Computed properties of VCuAu (Ama2)

VCuAu was built from VAu2 (Cmcm) by replacing 50% of the Au by Cu in an ordered pattern.

Method
Structure relaxed by PBEsol in the program GPAW. Also run on that structure: r2SCAN (VASP) and OFR2 (VASP). Relaxed separately: the machine-learned potential PET-OMat-S.

Computing times, on virtual CPUs of a shared AMD EPYC server
Method | k-points | One run
PBEsol (GPAW) | 9×9×8 | 1.7 min on 8 CPUs
r2SCAN (VASP) | 9×9×8 | not given
OFR2 (VASP) | 9×9×8 | not given
PET-OMat-S | n/a | under 1 s on 1 CPU
One run is the wall time to compute the 6-atom cell from scratch, at fixed geometry with those k-points, plus any analysis of its bands, orbitals and charges, which differs between methods.

OFR2 is an orbital-free form of r2SCAN, made for metals, which takes the density's Laplacian in place of the kinetic energy density. The density of states is a broadened average over interpolated bands, and can be 20% or more from the value at the Fermi level itself.

Properties
Formation energy (eV/atom): PBEsol gives 0.054, PET-OMat-S gives 0.054
Volume per atom (Å³): PBEsol gives 13.93, PET-OMat-S gives 14.51
Bulk modulus (GPa): PET-OMat-S gives 119
Density of states within 0.4 eV of E_F (states/eV per atom): PBEsol gives 0.95, r2SCAN gives 0.76, OFR2 gives 0.83

It has no band gap in PBEsol, and the states at the Fermi level are mainly V d.

Stability
At 0 K, PET-OMat-S finds no imaginary vibration in a supercell of 48 atoms. In PBEsol it is unstable against its elements.

Structure
data_VCuAu
_symmetry_space_group_name_H-M 'Ama2'
_symmetry_Int_Tables_number 40
_cell_length_a 4.425
_cell_length_b 4.702
_cell_length_c 8.034
_cell_angle_alpha 90
_cell_angle_beta 90
_cell_angle_gamma 90
loop_
_atom_site_label
_atom_site_fract_x
_atom_site_fract_y
_atom_site_fract_z
V1 0.75 0.1668 0.0054
Cu1 0.25 0.3296 0.1632
Au1 0.75 0.1832 0.3314